Relaxed structures: CoPtNi3

Films of CoPtNi3 with (110) faces were cut to different thicknesses. Each has the bulk's composition, and bare surfaces. The in-plane lattice was held at the bulk's, and all atoms relaxed.

The (110) surface of CoPtNi3 (I4mm), 3.6 Å film, spin-polarized, relaxed in PBEsol:
10
Lattice="8.8381 0 0 -0.7512 3.5658 0 0 0 14.822" pbc="T T F"
Pt -0.362 1.786 6.443
Ni 1.759 0.371 6.582
Ni 3.021 2.499 6.619
Ni 6.328 3.195 6.6
Co 5.052 1.064 6.652
Ni 3.397 0.716 8.203
Ni 6.704 1.412 8.222
Ni 1.384 2.154 8.24
Co 4.676 2.847 8.17
Pt 0.013 0.003 8.379

The (110) surface of CoPtNi3 (I4mm), 5.5 Å film, spin-polarized, relaxed in PBEsol:
15
Lattice="8.8381 0 0 -0.7512 3.5658 0 0 0 16.6441" pbc="T T F"
Pt 8.461 1.783 6.411
Ni 1.817 0.383 6.592
Co 5.049 1.064 6.636
Ni 6.263 3.182 6.593
Ni 3.05 2.505 6.665
Pt 0.003 0.001 8.322
Ni 3.438 0.724 8.322
Ni 6.659 1.403 8.322
Ni 1.387 2.154 8.322
Co 4.678 2.848 8.322
Co 5.049 1.064 10.008
Ni 3.05 2.505 9.979
Ni 1.817 0.383 10.052
Ni 6.263 3.182 10.052
Pt 8.461 1.783 10.233

The (110) surface of CoPtNi3 (I4mm), 7.3 Å film, spin-polarized, relaxed in PBEsol:
20
Lattice="8.8381 0 0 -0.7512 3.5658 0 0 0 18.4661" pbc="T T F"
Pt -0.372 1.784 6.381
Ni 1.845 0.389 6.592
Ni 6.24 3.177 6.604
Co 5.018 1.057 6.691
Ni 3.067 2.508 6.694
Pt 0.008 0.002 8.275
Ni 6.661 1.403 8.316
Ni 1.401 2.157 8.313
Co 4.684 2.849 8.34
Ni 3.42 0.721 8.373
Co 5.06 1.066 10.127
Ni 3.045 2.503 10.093
Ni 6.286 3.186 10.15
Ni 1.777 0.374 10.153
Pt -0.367 1.785 10.191
Ni 3.442 0.725 11.773
Co 4.643 2.84 11.775
Ni 6.616 1.394 11.862
Ni 1.469 2.171 11.874
Pt 0.003 0.001 12.085
